Relaxed structures: AuCuSb

Films of AuCuSb with (010) faces were cut to different thicknesses. Each has the bulk's composition, and bare surfaces. Indices refer to the conventional cell of the ordered crystal (Pmm2). On the tetragonal axes of the simpler crystal in which Cu and Au aren't told apart, (010) is of the type {100}. The in-plane lattice was held at the bulk's, and all atoms relaxed.

The (010) surface of AuCuSb (Pmm2), 6.3 Å film, relaxed in PBEsol:
9
Lattice="6.4395 0 0 0 4.0521 0 0 0 17.2105" pbc="T T F"
Au 0.05 0 6.517
Sb 4.53 2.026 6.526
Cu 1.75 2.026 6.862
Sb 1.931 0 8.605
Au 4.56 0 8.605
Cu 6.353 2.026 8.605
Cu 1.75 2.026 10.349
Au 0.05 0 10.693
Sb 4.53 2.026 10.685

The (010) surface of AuCuSb (Pmm2), 10.5 Å film, relaxed in PBEsol:
15
Lattice="6.4395 0 0 0 4.0521 0 0 0 21.421" pbc="T T F"
Au 0.032 0 6.489
Sb 4.554 2.026 6.544
Cu 1.69 2.026 6.86
Sb 1.947 0 8.537
Au 4.629 0 8.628
Cu 6.423 2.026 8.789
Au 0.136 0 10.71
Cu 1.762 2.026 10.71
Sb 4.378 2.026 10.71
Cu 6.423 2.026 12.632
Au 4.629 0 12.793
Sb 1.947 0 12.884
Cu 1.69 2.026 14.561
Au 0.032 0 14.932
Sb 4.554 2.026 14.877

The (010) surface of AuCuSb (Pmm2), 14.7 Å film, relaxed in PBEsol:
21
Lattice="6.4395 0 0 0 4.0521 0 0 0 25.6315" pbc="T T F"
Au 6.424 0 6.479
Sb 4.51 2.026 6.548
Cu 1.668 2.026 6.809
Sb 1.929 0 8.476
Au 4.602 0 8.649
Cu 0.007 2.026 8.772
Au 0.147 0 10.65
Sb 4.396 2.026 10.738
Cu 1.772 2.026 10.869
Sb 1.985 0 12.816
Au 4.744 0 12.816
Cu 0.069 2.026 12.816
Cu 1.772 2.026 14.762
Sb 4.396 2.026 14.893
Au 0.147 0 14.982
Cu 0.007 2.026 16.86
Au 4.602 0 16.983
Sb 1.929 0 17.156
Cu 1.668 2.026 18.822
Sb 4.51 2.026 19.083
Au 6.424 0 19.152
